Relaxed structures: Ta4NbIr5

In Ta4NbIr5, one Ta atom in 16 (site 2 of 2) was replaced by Sc or Ti. All runs used one cell of 40 atoms, in which the atoms and the lattice relaxed.

Ta4NbIr5 (P4/mmm), relaxed in PBEsol:
{"group": "P4/mmm", "cell": {"a": 2.849, "c": 19.219}, "sites": [["Ir", "1d", 0.5, 0.5, 0.5], ["Ir", "2h", 0.5, 0.5, 0.1008], ["Ir", "2h", 0.5, 0.5, 0.3001], ["Nb", "1a", 0, 0, 0], ["Ta", "2g", 0, 0, 0.2], ["Ta", "2g", 0, 0, 0.4]]}

Sc substituting for Ta (site 2 of 2) in Ta4NbIr5 (P4/mmm), 1 in 16, relaxed in r2SCAN:
{"group": "I4mm", "cell": {"a": 5.76, "c": 38.293}, "sites": [["Ir", "8c", 0.2493, 0.2493, 0.6504], ["Ir", "8c", 0.2494, 0.2494, 0.7498], ["Ir", "8c", 0.2499, 0.2499, 0.3497], ["Ir", "8c", 0.2499, 0.2499, 0.0509], ["Ir", "8c", 0.25, 0.25, 0.9493], ["Nb", "2a", 0, 0, 0.0001], ["Nb", "2a", 0, 0, 0.5001], ["Nb", "4b", 0, 0.5, 0.0001], ["Sc", "2a", 0, 0, 0.2], ["Ta", "2a", 0, 0, 0.1009], ["Ta", "2a", 0, 0, 0.2992], ["Ta", "2a", 0, 0, 0.3998], ["Ta", "2a", 0, 0, 0.6008], ["Ta", "2a", 0, 0, 0.7001], ["Ta", "2a", 0, 0, 0.7992], ["Ta", "2a", 0, 0, 0.8997], ["Ta", "4b", 0, 0.5, 0.1], ["Ta", "4b", 0, 0.5, 0.2001], ["Ta", "4b", 0, 0.5, 0.3], ["Ta", "4b", 0, 0.5, 0.3998]]}

Sc substituting for Ta (site 2 of 2) in Ta4NbIr5 (P4/mmm), 1 in 16, relaxed in PBEsol:
{"group": "I4mm", "cell": {"a": 5.72, "c": 38.236}, "sites": [["Ir", "8c", 0.2493, 0.2493, 0.7498], ["Ir", "8c", 0.2493, 0.2493, 0.6502], ["Ir", "8c", 0.2499, 0.2499, 0.3497], ["Ir", "8c", 0.2499, 0.2499, 0.0506], ["Ir", "8c", 0.25, 0.25, 0.9496], ["Nb", "2a", 0, 0, 0.0001], ["Nb", "2a", 0, 0, 0.5001], ["Nb", "4b", 0, 0.5, 0.0001], ["Sc", "2a", 0, 0, 0.2], ["Ta", "2a", 0, 0, 0.1008], ["Ta", "2a", 0, 0, 0.2992], ["Ta", "2a", 0, 0, 0.3999], ["Ta", "2a", 0, 0, 0.6007], ["Ta", "2a", 0, 0, 0.7], ["Ta", "2a", 0, 0, 0.7993], ["Ta", "2a", 0, 0, 0.8998], ["Ta", "4b", 0, 0.5, 0.1], ["Ta", "4b", 0, 0.5, 0.2], ["Ta", "4b", 0, 0.5, 0.3], ["Ta", "4b", 0, 0.5, 0.3999]]}

Ti substituting for Ta (site 2 of 2) in Ta4NbIr5 (P4/mmm), 1 in 16, relaxed in r2SCAN:
{"group": "I4mm", "cell": {"a": 5.741, "c": 38.342}, "sites": [["Ir", "8c", 0.2483, 0.2483, 0.2492], ["Ir", "8c", 0.2484, 0.2484, 0.151], ["Ir", "8c", 0.2497, 0.2497, 0.551], ["Ir", "8c", 0.2498, 0.2498, 0.8495], ["Ir", "8c", 0.2499, 0.2499, 0.9494], ["Nb", "2a", 0, 0, 0.0002], ["Nb", "2a", 0, 0, 0.5001], ["Nb", "4b", 0, 0.5, 0.0002], ["Ta", "2a", 0, 0, 0.1005], ["Ta", "2a", 0, 0, 0.2995], ["Ta", "2a", 0, 0, 0.3998], ["Ta", "2a", 0, 0, 0.6011], ["Ta", "2a", 0, 0, 0.7001], ["Ta", "2a", 0, 0, 0.7989], ["Ta", "2a", 0, 0, 0.8997], ["Ta", "4b", 0, 0.5, 0.1004], ["Ta", "4b", 0, 0.5, 0.2001], ["Ta", "4b", 0, 0.5, 0.2996], ["Ta", "4b", 0, 0.5, 0.3997], ["Ti", "2a", 0, 0, 0.2]]}

Ti substituting for Ta (site 2 of 2) in Ta4NbIr5 (P4/mmm), 1 in 16, relaxed in PBEsol:
{"group": "I4mm", "cell": {"a": 5.703, "c": 38.284}, "sites": [["Ir", "8c", 0.2483, 0.2483, 0.1508], ["Ir", "8c", 0.2485, 0.2485, 0.2493], ["Ir", "8c", 0.2496, 0.2496, 0.5508], ["Ir", "8c", 0.2498, 0.2498, 0.8496], ["Ir", "8c", 0.2499, 0.2499, 0.9496], ["Nb", "2a", 0, 0, 0.0003], ["Nb", "2a", 0, 0, 0.5001], ["Nb", "4b", 0, 0.5, 0.0002], ["Ta", "2a", 0, 0, 0.1003], ["Ta", "2a", 0, 0, 0.2996], ["Ta", "2a", 0, 0, 0.3999], ["Ta", "2a", 0, 0, 0.601], ["Ta", "2a", 0, 0, 0.7], ["Ta", "2a", 0, 0, 0.799], ["Ta", "2a", 0, 0, 0.8998], ["Ta", "4b", 0, 0.5, 0.1003], ["Ta", "4b", 0, 0.5, 0.2], ["Ta", "4b", 0, 0.5, 0.2996], ["Ta", "4b", 0, 0.5, 0.3999], ["Ti", "2a", 0, 0, 0.2001]]}
